Relaxed structures: WAsBr

In a sheet of strained WAsBr, one As atom in 12 was replaced by P or Te. All runs used one cell of 36 atoms, in which the atoms relaxed at a fixed lattice.

A sheet of WAsBr, under +2% of biaxial strain in its plane, relaxed in PBEsol (GPAW):
36
Lattice="9.9143 5.724 0 -9.9143 5.724 0 0 0 16.529" pbc="T T F"
Br -1.652 0.954 6.527
Br 1.652 0.954 6.527
Br -6.61 3.816 6.527
Br -3.305 3.816 6.527
Br 0 3.816 6.527
Br 3.305 3.816 6.527
Br 6.61 3.816 6.527
Br -4.957 6.678 6.527
Br -1.652 6.678 6.527
Br 1.652 6.678 6.527
Br 4.957 6.678 6.527
Br 0 9.54 6.527
W 0 0 8.287
W -4.957 2.862 8.287
W -1.652 2.862 8.287
W 1.652 2.862 8.287
W 4.957 2.862 8.287
W -6.61 5.724 8.287
W -3.305 5.724 8.287
W 0 5.724 8.287
W 3.305 5.724 8.287
W 6.61 5.724 8.287
W -1.652 8.586 8.287
W 1.652 8.586 8.287
As -1.652 0.954 10.012
As 1.652 0.954 10.012
As -6.61 3.816 10.012
As -3.305 3.816 10.012
As 0 3.816 10.012
As 3.305 3.816 10.012
As 6.61 3.816 10.012
As -4.957 6.678 10.012
As -1.652 6.678 10.012
As 1.652 6.678 10.012
As 4.957 6.678 10.012
As 0 9.54 10.012

P substituting for As in a sheet of WAsBr, under +2% of biaxial strain in its plane, 1 in 12, relaxed in PBEsol (GPAW):
36
Lattice="9.9143 5.724 0 -9.9143 5.724 0 0 0 16.529" pbc="T T F"
Br 1.652 0.954 6.437
Br -6.608 3.818 6.543
Br -3.301 3.814 6.537
Br 0.003 3.816 6.543
Br 3.302 3.816 6.543
Br 6.606 3.814 6.537
Br -4.958 6.675 6.543
Br -1.652 6.678 6.528
Br 1.652 6.682 6.537
Br 4.957 6.678 6.528
Br 8.263 6.675 6.543
Br -0.002 9.542 6.543
W 0.032 0.019 8.279
W 1.652 2.825 8.279
W -1.647 2.859 8.3
W 4.952 2.859 8.3
W -6.642 5.743 8.279
W -3.298 5.722 8.295
W -0.002 5.731 8.295
W 3.306 5.731 8.295
W 6.603 5.722 8.295
W -1.657 8.581 8.295
W 1.652 8.592 8.3
W 4.962 8.581 8.295
P 1.652 0.954 9.855
As -6.606 3.836 10.013
As -3.303 3.815 10.021
As 0.019 3.809 10.013
As 3.285 3.809 10.013
As 6.608 3.815 10.021
As -4.972 6.665 10.013
As -1.652 6.678 10.022
As 1.652 6.68 10.021
As 4.957 6.678 10.022
As 8.277 6.665 10.013
As -0.004 9.56 10.013

Te substituting for As in a sheet of WAsBr, under +2% of biaxial strain in its plane, 1 in 12, relaxed in PBEsol (GPAW):
36
Lattice="9.9143 5.724 0 -9.9143 5.724 0 0 0 16.529" pbc="T T F"
Br -1.653 0.955 6.483
Br -3.298 3.812 6.505
Br -0.001 3.816 6.483
Br 3.306 3.816 6.483
Br 6.603 3.812 6.505
Br -4.956 6.679 6.483
Br -1.652 6.678 6.513
Br 1.652 6.686 6.505
Br 4.957 6.678 6.513
Br 0 9.539 6.483
Br 3.304 9.539 6.483
Br 1.652 0.954 6.737
W -1.631 2.849 8.263
W 4.935 2.849 8.263
W 1.652 3.014 8.334
W -6.478 5.648 8.334
W 9.783 5.648 8.334
W -3.314 5.744 8.275
W -0.013 5.706 8.275
W 3.318 5.706 8.275
W 6.619 5.744 8.275
W -1.63 8.584 8.275
W 1.652 8.611 8.263
W 4.935 8.584 8.275
As -3.295 3.81 9.976
As 6.599 3.81 9.976
As -0.055 3.86 10.035
As 3.36 3.86 10.035
As -4.891 6.703 10.035
As -1.652 6.678 10.006
As 1.652 6.69 9.976
As 4.957 6.678 10.006
As 8.196 6.703 10.035
As -0.011 9.47 10.035
As 3.316 9.47 10.035
Te 1.652 0.954 10.132
